Relaxed structures: SrSn2Te3

In SrSn2Te3, every Sr atom was replaced by Ca or Ba. Each began in the structure of SrSn2Te3, and the atoms and the lattice relaxed within its symmetry.

SrSn2Te3 (P-3m1), relaxed in TM (VASP):
{"group": "P-3m1", "cell": {"a": 4.531, "c": 11.236}, "sites": [["Sn", "2d", "1/3", "2/3", 0.3408], ["Sr", "1a", 0, 0, 0], ["Te", "1b", 0, 0, 0.5], ["Te", "2d", "1/3", "2/3", 0.8207]]}

CaSn2Te3 (P-3m1), relaxed in TM (VASP):
{"group": "P-3m1", "cell": {"a": 4.465, "c": 11.02}, "sites": [["Ca", "1a", 0, 0, 0], ["Sn", "2d", "1/3", "2/3", 0.3357], ["Te", "1b", 0, 0, 0.5], ["Te", "2d", "1/3", "2/3", 0.8321]]}

BaSn2Te3 (P-3m1), relaxed in TM (VASP):
{"group": "P-3m1", "cell": {"a": 4.598, "c": 11.464}, "sites": [["Ba", "1a", 0, 0, 0], ["Sn", "2d", "1/3", "2/3", 0.3466], ["Te", "1b", 0, 0, 0.5], ["Te", "2d", "1/3", "2/3", 0.809]]}

BaSn2Te3 (P-3m1), held on the lattice of SrSn2Te3, relaxed in r2SCAN (VASP):
{"group": "P-3m1", "cell": {"a": 4.594, "c": 11.326}, "sites": [["Ba", "1a", 0, 0, 0], ["Sn", "2d", "1/3", "2/3", 0.3457], ["Te", "1b", 0, 0, 0.5], ["Te", "2d", "1/3", "2/3", 0.8107]]}

BaSn2Te3 (P-3m1), held on the lattice of SrSn2Te3, relaxed in PBEsol (VASP):
{"group": "P-3m1", "cell": {"a": 4.527, "c": 11.201}, "sites": [["Ba", "1a", 0, 0, 0], ["Sn", "2d", "1/3", "2/3", 0.3454], ["Te", "1b", 0, 0, 0.5], ["Te", "2d", "1/3", "2/3", 0.8108]]}
